Orthorhombic TlFeVF6 from first principles

The starting structure is that of TlNiCrF6 (Imma), with Cr replaced by V, and Ni replaced by Fe.

VASP relaxed the atoms and the lattice in PBE+U, with PBE PAW potentials (F, V_pv, Fe_pv, Tl_d), a 520 eV cutoff, Gaussian smearing of 0.05 eV, U = 3.25 eV on V d, U = 5.3 eV on Fe d and 4×4×4 k-points along the computed cell's own vectors. r2SCAN was run once at that geometry, with no U, from the same starting spins. The spins are collinear and spin–orbit coupling is left out, so no moment has an orbital part. An atom's moment is the part within a sphere round it, so the atoms' moments needn't add up to the cell's. In a test, such moments on V to Ni lay typically 0.2 to 0.4 μB from measured ordered moments. In a test, a search of spin orders like the one below ended with antiparallel spins for three in four known antiferromagnets, and with parallel ones for seven in eight ferromagnets.

Computing times, on virtual CPUs of a shared Intel Xeon server
Method | k-points | Work | Runs | Total CPU time
PBE+U (VASP) | 4×4×4 | 1 cell of 18 atoms, relaxed | 7 | 41 h
r2SCAN (VASP) | 4×4×4 | 1 cell of 18 atoms, fixed geometry | 1 | 33 h
A total includes any relaxation, mostly from another method's geometry, and further runs for band edges, spin states, other properties or references, whose cells and meshes can differ.

A machine-learned potential finds that the relaxed structure, once disturbed, distorts and gains about 6 meV per atom or more. The PBE+U formation energy is against the pure elements, each relaxed by the same method but with no U on V or Fe. It includes the fitted corrections of Wang et al. (2021) that the Materials Project uses: −0.462 eV for each F, −1.700 eV for each V and −2.256 eV for each Fe. In a test on known compounds, such values lay typically 0.05 eV per atom from measured enthalpies, and over 0.18 in one case of ten. It doesn't show whether the crystal is stable against other compounds.

Net spin moment of the 18-atom cell: PBE+U gives 0.00 μB, r2SCAN gives 0.00 μB
Formation energy: PBE+U gives −2.783 eV/atom
Volume: PBE+U gives 16.64 Å³ per atom

In PBE+U the state given has antiparallel spins that cancel, and a gap at the computed k-points. Its spins started with sizes of 3 μB on V and 5 μB on Fe. The crystal was first relaxed from a start with parallel spins, and two other patterns of signs were then tried at that geometry. The lower lay 6 meV per atom of Fe or V below the first state, so it was relaxed in its turn and is the one given. The first had parallel spins, with a net moment of 12.00 μB for this cell. So small a difference leaves the true order open. The relaxation kept the symmetry of the atoms and their starting spins. Any distortions of under 0.02 Å were then averaged out.

The crystal is orthorhombic (Imma). Its 18-atom cell in JSON:
{"lattice_angstrom": [[-3.6538, 3.8317, 5.3481], [3.6538, -3.8317, 5.3481], [3.6538, 3.8317, -5.3481]], "species": ["F", "F", "F", "F", "F", "F", "F", "F", "F", "F", "F", "F", "V", "V", "Fe", "Fe", "Tl", "Tl"], "fractional": [[0.8052, 0.0552, 0.75], [0.4156, 0.6656, 0.75], [0.833, 0.6841, 0.7627], [0.4214, 0.0703, 0.7373], [0.833, 0.0703, 0.1489], [0.4214, 0.6841, 0.3511], [0.1948, 0.9448, 0.25], [0.5844, 0.3344, 0.25], [0.167, 0.3159, 0.2373], [0.5786, 0.9297, 0.2627], [0.167, 0.9297, 0.8511], [0.5786, 0.3159, 0.6489], [0.5, 0.0, 0.5], [0.0, 0.0, 0.0], [0.5, 0.0, 0.0], [0.5, 0.5, 0.5], [0.8436, 0.5936, 0.25], [0.1564, 0.4064, 0.75]]}

Spin moments in μB, in the same order of atoms:
PBE+U: 0.00 0.00 −0.01 0.01 0.02 −0.02 0.00 0.00 −0.01 0.01 0.02 −0.02 1.89 −1.89 3.78 −3.78 0.00 0.00
r2SCAN: 0.00 0.00 −0.03 0.03 0.03 −0.03 0.00 0.00 −0.03 0.03 0.03 −0.03 1.92 −1.92 3.76 −3.76 0.00 0.00